Relaxed structures: AlAs

In AlAs, every Al atom was replaced by B or Ga. Each began in the structure of AlAs, and the atoms and the lattice relaxed within its symmetry.

AlAs (F-43m), relaxed in WC (SIESTA):
{"group": "F-43m", "cell": {"a": 5.703}, "sites": [["Al", "4c", 0.25, 0.25, 0.25], ["As", "4a", 0, 0, 0]]}

BAs (F-43m), relaxed in PBE (Quantum ESPRESSO):
{"group": "F-43m", "cell": {"a": 4.808}, "sites": [["As", "4a", 0, 0, 0], ["B", "4c", 0.25, 0.25, 0.25]]}

BAs (F-43m), relaxed in MS2 (GPAW):
{"group": "F-43m", "cell": {"a": 4.775}, "sites": [["As", "4a", 0, 0, 0], ["B", "4c", 0.25, 0.25, 0.25]]}

BAs (F-43m), relaxed in WC (SIESTA):
{"group": "F-43m", "cell": {"a": 4.814}, "sites": [["As", "4a", 0, 0, 0], ["B", "4c", 0.25, 0.25, 0.25]]}

GaAs (F-43m), held on the lattice of AlAs, relaxed in r2SCAN (VASP):
{"group": "F-43m", "cell": {"a": 5.677}, "sites": [["As", "4a", 0, 0, 0], ["Ga", "4c", 0.25, 0.25, 0.25]]}

GaAs (F-43m), held on the lattice of AlAs, relaxed in PBEsol (ABINIT):
{"group": "F-43m", "cell": {"a": 5.674}, "sites": [["As", "4a", 0, 0, 0], ["Ga", "4c", 0.25, 0.25, 0.25]]}

GaAs (F-43m), held on the lattice of AlAs, relaxed in MS2 (GPAW):
{"group": "F-43m", "cell": {"a": 5.684}, "sites": [["As", "4a", 0, 0, 0], ["Ga", "4c", 0.25, 0.25, 0.25]]}

GaAs (F-43m), held on the lattice of AlAs, relaxed in WC (SIESTA):
{"group": "F-43m", "cell": {"a": 5.703}, "sites": [["As", "4a", 0, 0, 0], ["Ga", "4c", 0.25, 0.25, 0.25]]}
